Monoclinic Cd4Mg2Zn2Se3Te5 from first principles

This crystal was built from Cd4Zn4Se3Te5 (Pm; itself made from ZnTe by substitution) by replacing 50% of the Zn by Mg in an ordered pattern.

We optimised the atoms and lattice with plane-wave r2SCAN in VASP, keeping the symmetry. We then ran the hybrid HSE06@PBE (GPAW) on the result.

Computing times, on virtual CPUs of a shared server
Method | k-points | One run
r2SCAN (VASP) | 4×7×2 | not given
r2SCAN (GPAW) | 4×7×2 | 10 min on 8 CPUs
GLLB-SC (GPAW) | 4×7×2 | 3.7 min on 4 CPUs
HSE06@PBE (GPAW) | 2×4×1 | 3.7 min on 4 CPUs
One run is the wall time to compute the 16-atom cell from scratch, at fixed geometry with those k-points, plus any analysis of its bands, orbitals and charges, which differs between methods.

Spin-orbit coupling is left out of the properties listed below, though the crystal holds Te.

The crystal is monoclinic, Pm (No. 6), with a = 7.657 Å, b = 4.421 Å, c = 14.660 Å, β = 100.0°. Its sites are Mg 1a (0.653, 0, 0.8820), 1b (0.625, 1/2, 0.3804); Zn 1b (0.863, 1/2, 0.1182), 1a (0.887, 0, 0.6315); Se 1a (0.171, 0, 0.5687), 1a (0.708, 0, 0.0628), 1a (0.931, 0, 0.8026); Cd 1b (0.365, 1/2, 0.6230), 1a (0.113, 0, 0.3829), 1b (0.110, 1/2, 0.8642), 1a (0.390, 0, 0.1191); Te 1b (0.450, 1/2, 0.8182), 1b (0.922, 1/2, 0.3011), 1b (0.708, 1/2, 0.5712), 1a (0.434, 0, 0.3154), 1b (0.170, 1/2, 0.0587).

Property | Method and value
Band gap (eV) | r2SCAN gives 1.20, HSE06@PBE gives 1.44
Formation energy (eV/atom) | r2SCAN gives −0.752
Volume per atom (Å³) | r2SCAN gives 30.55
Harmonic-mean electron mass (m_e) | r2SCAN gives 0.127

In r2SCAN the gap is direct; the valence edge is mainly Te p. PBEsol in the program VASP disagrees on the band gap, giving 0.66 eV. Local-orbital PW91 in the program GPAW disagrees on the band gap, giving 0.72 eV.

At 0 K, the machine-learned potential PET-OMat-S finds no imaginary vibration in a supercell of 32 atoms. Its r2SCAN energy of mixing from Cd4Zn4Se3Te5 and Cd4Mg4Se3Te5 in the Pm structure is +15 meV/atom.